Relaxed structures: Ba6MgAu

In Ba6MgAu, every Mg atom was replaced by Ca, Zn, Cd or In. Each began in the structure of Ba6MgAu, and the atoms and the lattice relaxed within its symmetry.

Ba6MgAu (I4/mmm), relaxed in r2SCAN+rVV10:
{"group": "I4/mmm", "cell": {"a": 5.929, "c": 22.209}, "sites": [["Au", "2b", 0, 0, 0.5], ["Ba", "4e", 0, 0, 0.2445], ["Ba", "8g", 0, 0.5, 0.0876], ["Mg", "2a", 0, 0, 0]]}

Ba6CaAu (I4/mmm), unstable to distortion according to a learned potential, relaxed in PBEsol:
{"group": "I4/mmm", "cell": {"a": 5.953, "c": 21.232}, "sites": [["Au", "2b", 0, 0, 0.5], ["Ba", "4e", 0, 0, 0.2441], ["Ba", "8g", 0, 0.5, 0.0958], ["Ca", "2a", 0, 0, 0]]}

Ba6CaAu (I4/mmm), unstable to distortion according to a learned potential, relaxed in r2SCAN+rVV10:
{"group": "I4/mmm", "cell": {"a": 6.001, "c": 22.253}, "sites": [["Au", "2b", 0, 0, 0.5], ["Ba", "4e", 0, 0, 0.2415], ["Ba", "8g", 0, 0.5, 0.0936], ["Ca", "2a", 0, 0, 0]]}

Ba6CaAu (I4/mmm), unstable to distortion according to a learned potential, relaxed in HSE06:
{"group": "I4/mmm", "cell": {"a": 6.232, "c": 22.353}, "sites": [["Au", "2b", 0, 0, 0.5], ["Ba", "4e", 0, 0, 0.243], ["Ba", "8g", 0, 0.5, 0.0955], ["Ca", "2a", 0, 0, 0]]}

Ba6ZnAu (I4/mmm), relaxed in PBEsol:
{"group": "I4/mmm", "cell": {"a": 5.733, "c": 21.309}, "sites": [["Au", "2b", 0, 0, 0.5], ["Ba", "4e", 0, 0, 0.2479], ["Ba", "8g", 0, 0.5, 0.0862], ["Zn", "2a", 0, 0, 0]]}

Ba6ZnAu (I4/mmm), relaxed in r2SCAN+rVV10:
{"group": "I4/mmm", "cell": {"a": 5.795, "c": 22.162}, "sites": [["Au", "2b", 0, 0, 0.5], ["Ba", "4e", 0, 0, 0.2464], ["Ba", "8g", 0, 0.5, 0.084], ["Zn", "2a", 0, 0, 0]]}

Ba6ZnAu (I4/mmm), relaxed in HSE06:
{"group": "I4/mmm", "cell": {"a": 5.926, "c": 22.508}, "sites": [["Au", "2b", 0, 0, 0.5], ["Ba", "4e", 0, 0, 0.2481], ["Ba", "8g", 0, 0.5, 0.085], ["Zn", "2a", 0, 0, 0]]}

Ba6CdAu (I4/mmm), relaxed in PBEsol:
{"group": "I4/mmm", "cell": {"a": 5.818, "c": 21.33}, "sites": [["Au", "2b", 0, 0, 0.5], ["Ba", "4e", 0, 0, 0.2475], ["Ba", "8g", 0, 0.5, 0.0879], ["Cd", "2a", 0, 0, 0]]}

Ba6CdAu (I4/mmm), relaxed in r2SCAN+rVV10:
{"group": "I4/mmm", "cell": {"a": 5.876, "c": 22.202}, "sites": [["Au", "2b", 0, 0, 0.5], ["Ba", "4e", 0, 0, 0.2459], ["Ba", "8g", 0, 0.5, 0.0857], ["Cd", "2a", 0, 0, 0]]}

Ba6CdAu (I4/mmm), relaxed in HSE06:
{"group": "I4/mmm", "cell": {"a": 6.004, "c": 22.57}, "sites": [["Au", "2b", 0, 0, 0.5], ["Ba", "4e", 0, 0, 0.247], ["Ba", "8g", 0, 0.5, 0.0865], ["Cd", "2a", 0, 0, 0]]}

Ba6InAu (I4/mmm), relaxed in PBEsol:
{"group": "I4/mmm", "cell": {"a": 5.867, "c": 21.349}, "sites": [["Au", "2b", 0, 0, 0.5], ["Ba", "4e", 0, 0, 0.2431], ["Ba", "8g", 0, 0.5, 0.0871], ["In", "2a", 0, 0, 0]]}

Ba6InAu (I4/mmm), relaxed in r2SCAN+rVV10:
{"group": "I4/mmm", "cell": {"a": 5.935, "c": 22.175}, "sites": [["Au", "2b", 0, 0, 0.5], ["Ba", "4e", 0, 0, 0.2401], ["Ba", "8g", 0, 0.5, 0.0849], ["In", "2a", 0, 0, 0]]}

Ba6InAu (I4/mmm), relaxed in HSE06:
{"group": "I4/mmm", "cell": {"a": 6.049, "c": 22.46}, "sites": [["Au", "2b", 0, 0, 0.5], ["Ba", "4e", 0, 0, 0.2424], ["Ba", "8g", 0, 0.5, 0.0849], ["In", "2a", 0, 0, 0]]}
